Relaxed structures: Cs2BrI

Films of Cs2BrI with (110) faces were cut to different thicknesses. Each has the bulk's composition, and bare surfaces. The in-plane lattice was held at the bulk's, and all atoms relaxed.

Cs2BrI (P4/mmm), relaxed in r2SCAN (VASP):
{"group": "P4/mmm", "cell": {"a": 4.468, "c": 8.956}, "sites": [["Br", "1d", 0.5, 0.5, 0.5], ["Cs", "2g", 0, 0, 0.2638], ["I", "1c", 0.5, 0.5, 0]]}

Cs2BrI (P4/mmm), relaxed in PBEsol (Quantum ESPRESSO):
{"group": "P4/mmm", "cell": {"a": 4.367, "c": 8.755}, "sites": [["Br", "1d", 0.5, 0.5, 0.5], ["Cs", "2g", 0, 0, 0.2635], ["I", "1c", 0.5, 0.5, 0]]}

The (110) surface of Cs2BrI (P4/mmm), 6.2 Å film, relaxed in r2SCAN (VASP):
8
Lattice="8.955 0 0 0 6.3185 0 0 0 16.0956" pbc="T T F"
I 0 0 6.362
Br 4.477 0 6.603
Cs 2.34 3.159 6.558
Cs 6.615 3.159 6.558
Cs 2.34 0 9.538
Cs 6.615 0 9.538
Br 4.477 3.159 9.493
I 0 3.159 9.733

The (110) surface of Cs2BrI (P4/mmm), 6.2 Å film, relaxed in PBEsol (Quantum ESPRESSO):
8
Lattice="8.7554 0 0 0 6.1754 0 0 0 16.0956" pbc="T T F"
I 0 0 6.417
Br 4.378 0 6.632
Cs 2.286 3.088 6.591
Cs 6.469 3.088 6.591
Cs 2.286 0 9.504
Cs 6.469 0 9.504
Br 4.378 3.088 9.464
I 0 3.088 9.679

The (110) surface of Cs2BrI (P4/mmm), 9.3 Å film, relaxed in r2SCAN (VASP):
12
Lattice="8.955 0 0 0 6.3185 0 0 0 19.1911" pbc="T T F"
I 0 0 6.287
Cs 2.357 3.159 6.505
Cs 6.598 3.159 6.505
Br 4.477 0 6.602
Cs 2.34 0 9.596
Cs 6.615 0 9.596
I 0 3.159 9.596
Br 4.477 3.159 9.596
Br 4.477 0 12.589
Cs 2.357 3.159 12.686
Cs 6.598 3.159 12.686
I 0 0 12.904

The (110) surface of Cs2BrI (P4/mmm), 9.3 Å film, relaxed in PBEsol (Quantum ESPRESSO):
12
Lattice="8.7554 0 0 0 6.1754 0 0 0 19.1911" pbc="T T F"
I 0 0 6.383
Cs 2.3 3.088 6.575
Cs 6.455 3.088 6.575
Br 4.378 0 6.656
Cs 2.287 0 9.596
Cs 6.469 0 9.596
I 0 3.088 9.596
Br 4.378 3.088 9.596
Br 4.378 0 12.535
Cs 2.3 3.088 12.616
Cs 6.455 3.088 12.616
I 0 0 12.808

The (110) surface of Cs2BrI (P4/mmm), 12.4 Å film, relaxed in r2SCAN (VASP):
16
Lattice="8.955 0 0 0 6.3185 0 0 0 22.2867" pbc="T T F"
I 0 0 6.255
Cs 2.355 3.159 6.472
Cs 6.6 3.159 6.472
Br 4.477 0 6.564
Cs 2.353 0 9.548
Cs 6.602 0 9.548
I 0 3.159 9.543
Br 4.477 3.159 9.573
I 0 0 12.743
Br 4.477 0 12.714
Cs 2.353 3.159 12.739
Cs 6.602 3.159 12.739
Br 4.477 3.159 15.723
Cs 2.355 0 15.815
Cs 6.6 0 15.815
I 0 3.159 16.032

The (110) surface of Cs2BrI (P4/mmm), 12.4 Å film, relaxed in PBEsol (Quantum ESPRESSO):
16
Lattice="8.7554 0 0 0 6.1754 0 0 0 22.2867" pbc="T T F"
I 0 0 6.389
Cs 2.298 3.088 6.578
Cs 6.457 3.088 6.578
Br 4.378 0 6.655
Cs 2.299 0 9.582
Cs 6.456 0 9.582
I 0 3.088 9.582
Br 4.378 3.088 9.601
I 0 0 12.705
Br 4.378 0 12.686
Cs 2.299 3.088 12.704
Cs 6.456 3.088 12.704
Br 4.378 3.088 15.631
Cs 2.298 0 15.709
Cs 6.457 0 15.709
I 0 3.088 15.898

The (110) surface of Cs2BrI (P4/mmm), 15.5 Å film, relaxed in r2SCAN (VASP):
20
Lattice="8.955 0 0 0 6.3185 0 0 0 25.3823" pbc="T T F"
I 0 0 6.219
Cs 2.354 3.159 6.436
Cs 6.601 3.159 6.436
Br 4.477 0 6.53
Cs 2.351 0 9.515
Cs 6.604 0 9.515
I 0 3.159 9.508
Br 4.477 3.159 9.541
I 0 0 12.691
Br 4.477 0 12.691
Cs 2.369 3.159 12.691
Cs 6.586 3.159 12.691
Br 4.477 3.159 15.841
Cs 2.351 0 15.867
Cs 6.604 0 15.867
I 0 3.159 15.875
Br 4.477 0 18.852
Cs 2.354 3.159 18.946
Cs 6.601 3.159 18.946
I 0 0 19.163

The (110) surface of Cs2BrI (P4/mmm), 15.5 Å film, relaxed in PBEsol (Quantum ESPRESSO):
20
Lattice="8.7554 0 0 0 6.1754 0 0 0 25.3823" pbc="T T F"
I 0 0 6.385
Cs 2.298 3.088 6.577
Cs 6.458 3.088 6.577
Br 4.378 0 6.656
Cs 2.297 0 9.584
Cs 6.459 0 9.584
I 0 3.088 9.582
Br 4.378 3.088 9.605
I 0 0 12.691
Br 4.378 0 12.691
Cs 2.312 3.088 12.691
Cs 6.443 3.088 12.691
Cs 2.297 0 15.798
Cs 6.459 0 15.798
I 0 3.088 15.8
Br 4.378 3.088 15.778
Br 4.378 0 18.726
Cs 2.298 3.088 18.805
Cs 6.458 3.088 18.805
I 0 0 18.998
